CuInAl (F-43m)

This crystal was derived from AuInAl (F-43m; itself made from AuAl2 by substitution) by replacing Au by Cu.

PBE: plane-wave DFT (VASP), gave the structure
SevenNet-0: machine-learned potential, relaxed for itself
SCAN: meta-GGA DFT (GPAW), relaxed for itself
PBEsol: plane-wave DFT (GPAW), relaxed for itself

Computing times, on virtual CPUs of a shared server
Method | k-points | One run
PBE (VASP) | 10×10×10 | not given
PBEsol (GPAW) | 10×10×10 | 62 s on 2 CPUs
SCAN (GPAW) | 10×10×10 | 78 s on 8 CPUs
SevenNet-0 | n/a | under 1 s on 1 CPU
One run is the wall time to compute the 3-atom cell from scratch, at fixed geometry with those k-points, plus any analysis of its bands, orbitals and charges, which differs between methods.

The density of states is a broadened average over interpolated bands, and can be 20% or more from the value at the Fermi level itself. The Fermi velocity is from interpolated bands, which at times puts it 10 to 20% too low.

Property | PBE | SevenNet-0 | SCAN | PBEsol
Formation energy (eV/atom) | −0.027 | −0.018 | n/a | n/a
Volume per atom (Å³) | 18.87 | 18.91 | 17.83 | 17.99
Bulk modulus (GPa) | 74 | 73 | n/a | n/a
Density of states at E_F (states/eV per atom) | 0.33 | n/a | 0.27 | 0.30
Shear modulus (GPa) | 34 | 15 | n/a | n/a
Debye temperature from elasticity (K) | 296 | 202 | n/a | n/a
Highest phonon at Γ (cm⁻¹) | 205 | 191 | n/a | n/a
Mean Fermi velocity (10⁵ m/s) | 11.8 | n/a | 12.6 | 11.9

It has no band gap in PBE.

At 0 K, PBE finds no imaginary vibration at the zone centre.

The crystal is cubic (F-43m). Its primitive cell in fractional coordinates:
a, b, c = 4.31, 4.31, 4.31 Å; α, β, γ = 60°, 60°, 60°
Al 0.75 0.75 0.75
In 0.25 0.25 0.25
Cu 0 0 0